Crystal record: SrCoPdO6 (P-31m)

This crystal was built from SrRhPdO6 (P312) by replacing Rh by Co, then rearranging the Co and Pd atoms into a pattern of space group P-31m.

The geometry is from r2SCAN (VASP, 520 eV cutoff) under symmetry constraints. Values from PBEsol (VASP) follow a separate relaxation.

Computing times, on virtual CPUs of a shared Intel Xeon server
Method | k-points | One run
r2SCAN (VASP) | 8×8×3 | 9.9 min on 16 CPUs
PBEsol (VASP) | 8×8×3 | 4.5 min on 12 CPUs
One run is the wall time to compute the 18-atom cell from scratch, at fixed geometry with those k-points, plus any analysis of its bands, orbitals and charges, which differs between methods.

r2SCAN often misses the gap of magnetic compounds like this one. The density of states is a broadened average over interpolated bands, and can be 20% or more from the value at the Fermi level itself. Bulk SrCoPdO6 (P-31m order) was computed with parallel spins. At its relaxed geometry under PBEsol, one antiparallel start ends about 150 meV per magnetic atom higher, and no other order was tried. A review of the runs doubts the spin moment per atom and density of states from r2SCAN (VASP) and PBEsol (VASP), as a missing or small moment may come from starting with too little spin, or none.

The crystal is trigonal (P-31m). Its primitive cell in extended XYZ format, in Å:
18
Lattice="4.9979 0 0 -2.499 4.3283 0 0 0 10.8681" pbc="T T T"
O 1.954 0.081 3.729
O 1.83 0.081 9.275
O -0.977 1.774 3.729
O -0.915 1.667 9.275
O 1.522 2.717 3.729
O 1.584 2.824 9.275
O -1.522 2.717 1.705
O -1.584 2.824 7.027
O 3.044 0.081 1.705
O 3.167 0.081 7.027
O 0.977 1.774 1.705
O 0.915 1.667 7.027
Sr 0 0.081 0.078
Sr 0 0.081 5.356
Co 2.499 1.524 2.717
Co 0 2.967 2.717
Pd 2.499 1.524 8.151
Pd 0 2.967 8.151

Property | r2SCAN | PBEsol
Formation energy (eV/atom) | −1.185 | −1.145
Spin moment per atom (μB) | 0.23 | 0.22
Volume per atom (Å³) | 13.06 | 12.86
Density of states within 0.4 eV of E_F (states/eV per atom) | 0.62 | 0.69

It has no band gap in r2SCAN, and the states at the Fermi level are mainly O p and Pd d. PBEsol+DMFT in the program w2dynamics has no result, as it moved more charge than its fixed density allows.

At 0 K, the machine-learned potential CHGNet 0.3.0 finds it unstable, with imaginary vibration at the zone centre (down to 156i cm⁻¹). In r2SCAN another ordering, of space group P-31c, lies 19 meV/atom lower.